Relaxed structures: Mg2Ti3O8

In Mg2Ti3O8, one Mg atom in 4 (4-fold site) was replaced by Ag or Bi. All runs used one cell of 26 atoms, in which the atoms and the lattice relaxed.

Mg2Ti3O8 (P63mc), relaxed in PBEsol (GPAW):
{"group": "P6_3mc", "cell": {"a": 5.912, "c": 9.353}, "sites": [["Mg", "2b", "1/3", "2/3", 0.5238], ["Mg", "2b", "1/3", "2/3", 0.9162], ["O", "2a", 0, 0, 0.3525], ["O", "2b", "1/3", "2/3", 0.1312], ["O", "6c", 0.0385, 0.5192, 0.3666], ["O", "6c", 0.1635, 0.3271, 0.6456], ["Ti", "6c", 0.1629, 0.3258, 0.2444]]}

Ag substituting for Mg (4-fold site) in Mg2Ti3O8 (P63mc), 1 in 4, spin-polarized, relaxed in PBEsol (GPAW):
{"group": "P3m1", "cell": {"a": 5.935, "c": 9.562}, "sites": [["Ag", "1b", "1/3", "2/3", 0.9184], ["Mg", "1b", "1/3", "2/3", 0.5219], ["Mg", "1c", "2/3", "1/3", 0.0302], ["Mg", "1c", "2/3", "1/3", 0.415], ["O", "1a", 0, 0, 0.3548], ["O", "1a", 0, 0, 0.8425], ["O", "1b", "1/3", "2/3", 0.1483], ["O", "1c", "2/3", "1/3", 0.6258], ["O", "3d", 0.0377, 0.5188, 0.3701], ["O", "3d", 0.1646, 0.3291, 0.6428], ["O", "3d", 0.3277, 0.1638, 0.1514], ["O", "3d", 0.529, 0.058, 0.8602], ["Ti", "3d", 0.1632, 0.3264, 0.2493], ["Ti", "3d", 0.3248, 0.1624, 0.7363]]}

Bi substituting for Mg (4-fold site) in Mg2Ti3O8 (P63mc), 1 in 4, spin-polarized, relaxed in PBEsol (GPAW):
{"group": "P3m1", "cell": {"a": 5.972, "c": 9.71}, "sites": [["Bi", "1b", "1/3", "2/3", 0.924], ["Mg", "1b", "1/3", "2/3", 0.52], ["Mg", "1c", "2/3", "1/3", 0.0313], ["Mg", "1c", "2/3", "1/3", 0.4155], ["O", "1a", 0, 0, 0.3581], ["O", "1a", 0, 0, 0.8368], ["O", "1b", "1/3", "2/3", 0.1543], ["O", "1c", "2/3", "1/3", 0.6237], ["O", "3d", 0.037, 0.5185, 0.3715], ["O", "3d", 0.1674, 0.3349, 0.6412], ["O", "3d", 0.3255, 0.1627, 0.1528], ["O", "3d", 0.5299, 0.0599, 0.8571], ["Ti", "3d", 0.1615, 0.3231, 0.2553], ["Ti", "3d", 0.3243, 0.1622, 0.7299]]}
